Relaxed structures: Nb3Si2

In Nb3Si2, one Si atom in 12 was replaced by Na, Rh or Re. All runs used one cell of 30 atoms, in which the atoms and the lattice relaxed.

Na substituting for Si in Nb3Si2 (P4/mbm), 1 in 12, relaxed in r2SCAN:
{"group": "Amm2", "cell": {"a": 10.466, "b": 9.614, "c": 9.589}, "sites": [["Na", "2a", 0, 0, 0.865], ["Nb", "2b", 0.5, 0, 0.3271], ["Nb", "2b", 0.5, 0, 0.6744], ["Nb", "4c", 0.1671, 0, 0.3283], ["Nb", "4c", 0.173, 0, 0.6587], ["Nb", "4d", 0, 0.2421, 0.2486], ["Nb", "4e", 0.5, 0.1694, 0.9972], ["Nb", "8f", 0.1705, 0.179, 0.0094], ["Nb", "8f", 0.333, 0.2497, 0.2501], ["Si", "2a", 0, 0, 0.1268], ["Si", "4c", 0.3247, 0, 0.8728], ["Si", "4c", 0.3343, 0, 0.1262], ["Si", "4d", 0, 0.1272, 0.5026], ["Si", "8f", 0.3369, 0.1259, 0.4999]]}

Na substituting for Si in Nb3Si2 (P4/mbm), 1 in 12, relaxed in PBEsol:
{"group": "Amm2", "cell": {"a": 10.384, "b": 9.568, "c": 9.543}, "sites": [["Na", "2a", 0, 0, 0.865], ["Nb", "2b", 0.5, 0, 0.3271], ["Nb", "2b", 0.5, 0, 0.6741], ["Nb", "4c", 0.1671, 0, 0.3288], ["Nb", "4c", 0.173, 0, 0.6585], ["Nb", "4d", 0, 0.2418, 0.249], ["Nb", "4e", 0.5, 0.1687, 0.9971], ["Nb", "8f", 0.1705, 0.1786, 0.0092], ["Nb", "8f", 0.333, 0.2498, 0.2501], ["Si", "2a", 0, 0, 0.1269], ["Si", "4c", 0.3247, 0, 0.8722], ["Si", "4c", 0.3341, 0, 0.1268], ["Si", "4d", 0, 0.1278, 0.5028], ["Si", "8f", 0.3373, 0.1267, 0.4998]]}

Na substituting for Si in Nb3Si2 (P4/mbm), 1 in 12, relaxed in r2SCAN+SOC:
{"group": "Amm2", "cell": {"a": 10.465, "b": 9.615, "c": 9.588}, "sites": [["Na", "2a", 0, 0, 0.865], ["Nb", "2b", 0.5, 0, 0.3271], ["Nb", "2b", 0.5, 0, 0.6744], ["Nb", "4c", 0.1671, 0, 0.3284], ["Nb", "4c", 0.173, 0, 0.6587], ["Nb", "4d", 0, 0.2421, 0.2486], ["Nb", "4e", 0.5, 0.1694, 0.9972], ["Nb", "8f", 0.1705, 0.1791, 0.0093], ["Nb", "8f", 0.333, 0.2497, 0.2501], ["Si", "2a", 0, 0, 0.1268], ["Si", "4c", 0.3247, 0, 0.8728], ["Si", "4c", 0.3343, 0, 0.1262], ["Si", "4d", 0, 0.1272, 0.5026], ["Si", "8f", 0.3369, 0.1259, 0.5]]}

Na substituting for Si in Nb3Si2 (P4/mbm), 1 in 12, relaxed in HSE06:
{"group": "Amm2", "cell": {"a": 10.437, "b": 9.574, "c": 9.543}, "sites": [["Na", "2a", 0, 0, 0.8658], ["Nb", "2b", 0.5, 0, 0.327], ["Nb", "2b", 0.5, 0, 0.6744], ["Nb", "4c", 0.1671, 0, 0.328], ["Nb", "4c", 0.1728, 0, 0.6588], ["Nb", "4d", 0, 0.2422, 0.2483], ["Nb", "4e", 0.5, 0.1697, 0.9971], ["Nb", "8f", 0.1705, 0.1792, 0.0097], ["Nb", "8f", 0.3329, 0.2496, 0.25], ["Si", "2a", 0, 0, 0.1271], ["Si", "4c", 0.3249, 0, 0.8722], ["Si", "4c", 0.3344, 0, 0.1265], ["Si", "4d", 0, 0.1276, 0.5026], ["Si", "8f", 0.3368, 0.1262, 0.5]]}

Rh substituting for Si in Nb3Si2 (P4/mbm), 1 in 12, relaxed in r2SCAN:
{"group": "Amm2", "cell": {"a": 10.526, "b": 9.55, "c": 9.533}, "sites": [["Nb", "2b", 0.5, 0, 0.3275], ["Nb", "2b", 0.5, 0, 0.6727], ["Nb", "4c", 0.1655, 0, 0.3264], ["Nb", "4c", 0.1703, 0, 0.6669], ["Nb", "4d", 0, 0.2492, 0.2514], ["Nb", "4e", 0.5, 0.1715, 0], ["Nb", "8f", 0.1696, 0.1764, 0.005], ["Nb", "8f", 0.3339, 0.2486, 0.7496], ["Rh", "2a", 0, 0, 0.8729], ["Si", "2a", 0, 0, 0.1209], ["Si", "4c", 0.3308, 0, 0.8741], ["Si", "4c", 0.3328, 0, 0.1271], ["Si", "4d", 0, 0.1268, 0.5008], ["Si", "8f", 0.3349, 0.1257, 0.4985]]}

Rh substituting for Si in Nb3Si2 (P4/mbm), 1 in 12, relaxed in PBEsol:
{"group": "Amm2", "cell": {"a": 10.438, "b": 9.502, "c": 9.494}, "sites": [["Nb", "2b", 0.5, 0, 0.3277], ["Nb", "2b", 0.5, 0, 0.6726], ["Nb", "4c", 0.1656, 0, 0.3267], ["Nb", "4c", 0.1699, 0, 0.6666], ["Nb", "4d", 0, 0.2496, 0.2514], ["Nb", "4e", 0.5, 0.171, 0], ["Nb", "8f", 0.1694, 0.1759, 0.0049], ["Nb", "8f", 0.3338, 0.2486, 0.7496], ["Rh", "2a", 0, 0, 0.873], ["Si", "2a", 0, 0, 0.1217], ["Si", "4c", 0.3306, 0, 0.8734], ["Si", "4c", 0.3328, 0, 0.1276], ["Si", "4d", 0, 0.1274, 0.5006], ["Si", "8f", 0.335, 0.1263, 0.4986]]}

Rh substituting for Si in Nb3Si2 (P4/mbm), 1 in 12, relaxed in r2SCAN+SOC:
{"group": "Amm2", "cell": {"a": 10.526, "b": 9.548, "c": 9.534}, "sites": [["Nb", "2b", 0.5, 0, 0.3275], ["Nb", "2b", 0.5, 0, 0.6727], ["Nb", "4c", 0.1656, 0, 0.3264], ["Nb", "4c", 0.1702, 0, 0.6669], ["Nb", "4d", 0, 0.2493, 0.2514], ["Nb", "4e", 0.5, 0.1715, 0.9999], ["Nb", "8f", 0.1696, 0.1764, 0.005], ["Nb", "8f", 0.3339, 0.2486, 0.7496], ["Rh", "2a", 0, 0, 0.8731], ["Si", "2a", 0, 0, 0.121], ["Si", "4c", 0.3307, 0, 0.8741], ["Si", "4c", 0.3328, 0, 0.1271], ["Si", "4d", 0, 0.1268, 0.5007], ["Si", "8f", 0.3349, 0.1257, 0.4986]]}

Rh substituting for Si in Nb3Si2 (P4/mbm), 1 in 12, relaxed in HSE06:
{"group": "Amm2", "cell": {"a": 10.497, "b": 9.509, "c": 9.486}, "sites": [["Nb", "2b", 0.5, 0, 0.3275], ["Nb", "2b", 0.5, 0, 0.6728], ["Nb", "4c", 0.1653, 0, 0.3261], ["Nb", "4c", 0.1702, 0, 0.6671], ["Nb", "4d", 0, 0.2492, 0.2515], ["Nb", "4e", 0.5, 0.1718, 0.9999], ["Nb", "8f", 0.1697, 0.1765, 0.0051], ["Nb", "8f", 0.3339, 0.2485, 0.7496], ["Rh", "2a", 0, 0, 0.8733], ["Si", "2a", 0, 0, 0.1205], ["Si", "4c", 0.3308, 0, 0.8737], ["Si", "4c", 0.3328, 0, 0.1276], ["Si", "4d", 0, 0.1273, 0.501], ["Si", "8f", 0.3348, 0.126, 0.4985]]}

Re substituting for Si in Nb3Si2 (P4/mbm), 1 in 12, relaxed in r2SCAN:
{"group": "Amm2", "cell": {"a": 10.57, "b": 9.547, "c": 9.554}, "sites": [["Nb", "2b", 0.5, 0, 0.3276], ["Nb", "2b", 0.5, 0, 0.6723], ["Nb", "4c", 0.1671, 0, 0.3273], ["Nb", "4c", 0.1722, 0, 0.6686], ["Nb", "4d", 0, 0.2487, 0.7515], ["Nb", "4e", 0.5, 0.1709, 0.0004], ["Nb", "8f", 0.169, 0.1735, 0.0062], ["Nb", "8f", 0.3343, 0.2486, 0.7492], ["Re", "2a", 0, 0, 0.8626], ["Si", "2a", 0, 0, 0.1244], ["Si", "4c", 0.3328, 0, 0.8748], ["Si", "4c", 0.3329, 0, 0.1279], ["Si", "4d", 0, 0.1279, 0.4993], ["Si", "8f", 0.3353, 0.1265, 0.4981]]}

Re substituting for Si in Nb3Si2 (P4/mbm), 1 in 12, relaxed in PBEsol:
{"group": "Amm2", "cell": {"a": 10.471, "b": 9.504, "c": 9.516}, "sites": [["Nb", "2b", 0.5, 0, 0.328], ["Nb", "2b", 0.5, 0, 0.6719], ["Nb", "4c", 0.1671, 0, 0.3275], ["Nb", "4c", 0.1718, 0, 0.6677], ["Nb", "4d", 0, 0.249, 0.7516], ["Nb", "4e", 0.5, 0.1703, 0.0004], ["Nb", "8f", 0.1688, 0.1732, 0.0063], ["Nb", "8f", 0.3343, 0.2485, 0.7492], ["Re", "2a", 0, 0, 0.8631], ["Si", "2a", 0, 0, 0.125], ["Si", "4c", 0.3324, 0, 0.874], ["Si", "4c", 0.3331, 0, 0.1284], ["Si", "4d", 0, 0.1284, 0.4993], ["Si", "8f", 0.3353, 0.1271, 0.498]]}

Re substituting for Si in Nb3Si2 (P4/mbm), 1 in 12, relaxed in r2SCAN+SOC:
{"group": "Amm2", "cell": {"a": 10.571, "b": 9.546, "c": 9.554}, "sites": [["Nb", "2b", 0.5, 0, 0.3276], ["Nb", "2b", 0.5, 0, 0.6722], ["Nb", "4c", 0.1672, 0, 0.3273], ["Nb", "4c", 0.1722, 0, 0.6686], ["Nb", "4d", 0, 0.2487, 0.7514], ["Nb", "4e", 0.5, 0.171, 0.0003], ["Nb", "8f", 0.169, 0.1735, 0.0061], ["Nb", "8f", 0.3344, 0.2486, 0.7492], ["Re", "2a", 0, 0, 0.863], ["Si", "2a", 0, 0, 0.1246], ["Si", "4c", 0.3328, 0, 0.8748], ["Si", "4c", 0.3329, 0, 0.1279], ["Si", "4d", 0, 0.1279, 0.4993], ["Si", "8f", 0.3353, 0.1265, 0.4981]]}

Re substituting for Si in Nb3Si2 (P4/mbm), 1 in 12, relaxed in HSE06:
{"group": "Amm2", "cell": {"a": 10.547, "b": 9.505, "c": 9.508}, "sites": [["Nb", "2b", 0.5, 0, 0.3274], ["Nb", "2b", 0.5, 0, 0.6723], ["Nb", "4c", 0.1671, 0, 0.3274], ["Nb", "4c", 0.1724, 0, 0.6693], ["Nb", "4d", 0, 0.2481, 0.7514], ["Nb", "4e", 0.5, 0.1713, 0.0002], ["Nb", "8f", 0.169, 0.1734, 0.0061], ["Nb", "8f", 0.3344, 0.2486, 0.7492], ["Re", "2a", 0, 0, 0.8622], ["Si", "2a", 0, 0, 0.1245], ["Si", "4c", 0.3327, 0, 0.1284], ["Si", "4c", 0.3331, 0, 0.8745], ["Si", "4d", 0, 0.1287, 0.4991], ["Si", "8f", 0.3352, 0.1268, 0.498]]}
